Relaxed structures: Ta3NbCo8

In Ta3NbCo8, one Ta atom in 6 (next to 12 Co and 4 Ta) was replaced by Zr or Mo. All runs used one cell of 24 atoms, in which the atoms and the lattice relaxed.

Ta3NbCo8 (P-4m2), spin-polarized, relaxed in r2SCAN+rVV10:
{"group": "P-4m2", "cell": {"a": 4.765, "c": 6.739}, "sites": [["Co", "4j", 0, 0.2494, 0.1259], ["Co", "4k", 0.2492, 0.5, 0.3759], ["Nb", "1b", 0.5, 0.5, 0], ["Ta", "1d", 0, 0, 0.5], ["Ta", "2g", 0, 0.5, 0.752]]}

Zr substituting for Ta (next to 12 Co and 4 Ta) in Ta3NbCo8 (P-4m2), 1 in 6, spin-polarized, relaxed in r2SCAN:
{"group": "I-42m", "cell": {"a": 6.781, "c": 13.573}, "sites": [["Co", "8i", 0.1248, 0.1248, 0.1878], ["Co", "8i", 0.125, 0.125, 0.687], ["Co", "16j", 0.1237, 0.3736, 0.0624], ["Nb", "4d", 0, 0.5, 0.25], ["Ta", "2a", 0, 0, 0], ["Ta", "8i", 0.2445, 0.2445, 0.8708], ["Zr", "2b", 0, 0, 0.5]]}

Zr substituting for Ta (next to 12 Co and 4 Ta) in Ta3NbCo8 (P-4m2), 1 in 6, spin-polarized, relaxed in PBEsol:
{"group": "I-42m", "cell": {"a": 6.665, "c": 13.332}, "sites": [["Co", "8i", 0.1248, 0.1248, 0.1873], ["Co", "8i", 0.1261, 0.1261, 0.6887], ["Co", "16j", 0.1214, 0.3731, 0.0629], ["Nb", "4d", 0, 0.5, 0.25], ["Ta", "2a", 0, 0, 0], ["Ta", "8i", 0.247, 0.247, 0.8725], ["Zr", "2b", 0, 0, 0.5]]}

Zr substituting for Ta (next to 12 Co and 4 Ta) in Ta3NbCo8 (P-4m2), 1 in 6, spin-polarized, relaxed in r2SCAN+rVV10:
{"group": "I-42m", "cell": {"a": 6.76, "c": 13.529}, "sites": [["Co", "8i", 0.1248, 0.1248, 0.1877], ["Co", "8i", 0.125, 0.125, 0.6871], ["Co", "16j", 0.1237, 0.3737, 0.0624], ["Nb", "4d", 0, 0.5, 0.25], ["Ta", "2a", 0, 0, 0], ["Ta", "8i", 0.2447, 0.2447, 0.871], ["Zr", "2b", 0, 0, 0.5]]}

Mo substituting for Ta (next to 12 Co and 4 Ta) in Ta3NbCo8 (P-4m2), 1 in 6, spin-polarized, relaxed in r2SCAN:
{"group": "I-42m", "cell": {"a": 6.752, "c": 13.497}, "sites": [["Co", "8i", 0.1247, 0.1247, 0.6881], ["Co", "8i", 0.1248, 0.1248, 0.1859], ["Co", "16j", 0.1249, 0.3743, 0.562], ["Mo", "2b", 0, 0, 0.5], ["Nb", "4d", 0, 0.5, 0.25], ["Ta", "2a", 0, 0, 0], ["Ta", "8i", 0.244, 0.244, 0.3768]]}

Mo substituting for Ta (next to 12 Co and 4 Ta) in Ta3NbCo8 (P-4m2), 1 in 6, spin-polarized, relaxed in PBEsol:
{"group": "I-42m", "cell": {"a": 6.628, "c": 13.261}, "sites": [["Co", "8i", 0.1237, 0.1237, 0.1871], ["Co", "8i", 0.1251, 0.1251, 0.6878], ["Co", "16j", 0.1251, 0.3743, 0.0623], ["Mo", "2b", 0, 0, 0.5], ["Nb", "4d", 0, 0.5, 0.25], ["Ta", "2a", 0, 0, 0], ["Ta", "8i", 0.2429, 0.2429, 0.3775]]}

Mo substituting for Ta (next to 12 Co and 4 Ta) in Ta3NbCo8 (P-4m2), 1 in 6, spin-polarized, relaxed in r2SCAN+rVV10:
{"group": "I-42m", "cell": {"a": 6.73, "c": 13.455}, "sites": [["Co", "8i", 0.1248, 0.1248, 0.186], ["Co", "8i", 0.1248, 0.1248, 0.688], ["Co", "16j", 0.1249, 0.3743, 0.562], ["Mo", "2b", 0, 0, 0.5], ["Nb", "4d", 0, 0.5, 0.25], ["Ta", "2a", 0, 0, 0], ["Ta", "8i", 0.2441, 0.2441, 0.3768]]}
